Relaxed structures: Hf3Cu4Si2

One point defect at a time was put into Hf3Cu4Si2: Si vacancy; Cu vacancy (9-fold site); Hf-on-Cu antisite (12-fold site). The perfect cell has 27 atoms. Its lattice was held, and the atoms relaxed.

A neutral Si vacancy in Hf3Cu4Si2 (P-62m), 27-atom cell, relaxed in r2SCAN:
{"group": "R3", "cell": {"a": 10.844, "c": 11.887}, "sites": [["Cu", "9b", 0.002, 0.3349, 0.6665], ["Cu", "9b", 0.1608, 0.4115, 0.4992], ["Cu", "9b", 0.1635, 0.4134, 0.8342], ["Cu", "9b", 0.165, 0.4149, 0.1662], ["Hf", "9b", 0.0561, 0.8617, 0.9983], ["Hf", "9b", 0.0581, 0.863, 0.6685], ["Hf", "9b", 0.059, 0.8635, 0.3336], ["Si", "3a", 0, 0, 0.1647], ["Si", "3a", 0, 0, 0.5021], ["Si", "9b", 0.0007, 0.6672, 0.5001]]}

A neutral Si vacancy in Hf3Cu4Si2 (P-62m), 27-atom cell, relaxed in PBEsol:
{"group": "R3", "cell": {"a": 10.79, "c": 11.827}, "sites": [["Cu", "9b", 0.0021, 0.335, 0.3332], ["Cu", "9b", 0.1611, 0.4122, 0.1658], ["Cu", "9b", 0.1634, 0.4135, 0.5007], ["Cu", "9b", 0.1642, 0.4149, 0.8331], ["Hf", "9b", 0.0558, 0.8617, 0.664], ["Hf", "9b", 0.0577, 0.863, 0.3363], ["Hf", "9b", 0.0588, 0.8635, 0.0002], ["Si", "3a", 0, 0, 0.1691], ["Si", "3a", 0, 0, 0.831], ["Si", "9b", 0.001, 0.6668, 0.8334]]}

A neutral Cu vacancy (9-fold site) in Hf3Cu4Si2 (P-62m), 27-atom cell, relaxed in r2SCAN:
{"group": "R3m", "cell": {"a": 10.844, "c": 11.887}, "sites": [["Cu", "3a", 0, 0, 0.6675], ["Cu", "3a", 0, 0, 0.9978], ["Cu", "9b", 0.1614, 0.0807, 0.1667], ["Cu", "9b", 0.1639, 0.082, 0.5035], ["Cu", "9b", 0.168, 0.084, 0.8305], ["Hf", "9b", 0.0591, 0.5295, 0.3337], ["Hf", "9b", 0.0596, 0.5298, 0.6645], ["Hf", "9b", 0.0843, 0.5422, 0.0016], ["Si", "18c", 0.0028, 0.3334, 0.1666]]}

A neutral Cu vacancy (9-fold site) in Hf3Cu4Si2 (P-62m), 27-atom cell, relaxed in PBEsol:
{"group": "R3m", "cell": {"a": 10.79, "c": 11.827}, "sites": [["Cu", "3a", 0, 0, 0.6676], ["Cu", "3a", 0, 0, 0.9977], ["Cu", "9b", 0.1609, 0.0804, 0.1667], ["Cu", "9b", 0.1633, 0.0816, 0.5034], ["Cu", "9b", 0.1678, 0.0839, 0.8305], ["Hf", "9b", 0.0588, 0.5294, 0.3338], ["Hf", "9b", 0.0593, 0.5297, 0.6644], ["Hf", "9b", 0.0847, 0.5423, 0.0017], ["Si", "18c", 0.003, 0.3334, 0.1666]]}

A neutral Hf-on-Cu antisite (12-fold site) in Hf3Cu4Si2 (P-62m), 27-atom cell, relaxed in r2SCAN:
27
Lattice="-6.2609 0 3.9622 3.1304 -5.4221 3.9622 3.1304 5.4221 3.9622" pbc="T T T"
Cu 0.748 -1.361 1.942
Cu 0.748 1.361 1.942
Cu -1.574 0 2.018
Cu 0.087 0 3.841
Hf -1.344 -2.308 3.927
Hf -1.344 2.308 3.927
Hf 1.805 -3.172 3.992
Hf -3.722 0 3.965
Hf 2.625 0 3.952
Hf 1.805 3.172 3.992
Si -3.191 -1.848 5.939
Si 3.151 -1.813 5.946
Cu 0.863 -1.352 5.932
Hf -1.343 0 5.906
Cu 0.863 1.352 5.932
Si -3.191 1.848 5.939
Si 3.151 1.813 5.946
Si -0.036 -3.598 5.951
Si -0.036 3.598 5.951
Hf -1.347 -2.261 7.927
Hf 2.634 0 7.941
Cu 6.21 0 7.948
Hf -1.347 2.261 7.927
Cu 0.089 0 8.013
Cu -1.548 0 9.909
Cu 0.752 -1.33 9.952
Cu 0.752 1.33 9.952

A neutral Hf-on-Cu antisite (12-fold site) in Hf3Cu4Si2 (P-62m), 27-atom cell, relaxed in PBEsol:
27
Lattice="-6.2299 0 3.9425 3.1149 -5.3952 3.9425 3.1149 5.3952 3.9425" pbc="T T T"
Cu 0.738 -1.35 1.929
Cu 0.738 1.35 1.929
Cu -1.563 0 2.02
Cu 0.093 0 3.83
Hf -1.335 -2.296 3.913
Hf -3.713 0 3.947
Hf 2.62 0 3.933
Hf -1.335 2.296 3.913
Hf 1.794 -3.152 3.975
Hf 1.794 3.152 3.975
Si -0.034 -3.582 5.924
Si -3.182 -1.845 5.906
Si 3.14 -1.803 5.917
Cu 0.859 -1.34 5.904
Hf -1.347 0 5.874
Cu 0.859 1.34 5.904
Si -3.182 1.845 5.906
Si 3.14 1.803 5.917
Si -0.034 3.582 5.924
Hf -1.338 -2.244 7.88
Hf 2.632 0 7.9
Cu 6.168 0 7.908
Hf -1.338 2.244 7.88
Cu 0.095 0 7.964
Cu 0.747 -1.318 9.903
Cu -1.532 0 9.852
Cu 0.747 1.318 9.903
